Relaxed structures: W2CuAl5

The amount of Cr in strained W2CuAl5 was varied, by putting it in place of one W atom (next to 12 Al) in cells of 32 and 16 atoms. In each cell the atoms and the lattice normal to the strained plane relaxed.

Cr substituting for W (next to 12 Al) in W2CuAl5 (Cmmm), under +1.6% of biaxial strain in the (110) plane, 12.5% Cr, spin-polarized, relaxed in PBE (GPAW):
{"group": "Fmmm", "cell": {"a": 10.644, "b": 10.869, "c": 16.764}, "sites": [["Al", "8g", 0.2454, 0, 0], ["Al", "8h", 0, 0.246, 0], ["Al", "32p", 0.1249, 0.1248, 0.37], ["Al", "32p", 0.1249, 0.125, 0.1297], ["Cr", "4a", 0, 0, 0], ["Cu", "8f", 0.25, 0.25, 0.25], ["Cu", "8i", 0, 0, 0.2481], ["W", "4b", 0, 0, 0.5], ["W", "8c", 0, 0.25, 0.25], ["W", "8d", 0.25, 0, 0.25], ["W", "8e", 0.25, 0.25, 0]]}

Cr substituting for W (next to 12 Al) in W2CuAl5 (Cmmm), under +1.6% of biaxial strain in the (110) plane, 25% Cr, spin-polarized, relaxed in PBE (GPAW):
{"group": "Immm", "cell": {"a": 5.309, "b": 5.435, "c": 16.764}, "sites": [["Al", "2b", 0, 0.5, 0.5], ["Al", "2d", 0, 0.5, 0], ["Al", "16o", 0.2492, 0.2491, 0.1295], ["Cr", "2a", 0, 0, 0], ["Cu", "4i", 0, 0, 0.2521], ["W", "2c", 0, 0, 0.5], ["W", "4j", 0, 0.5, 0.25]]}
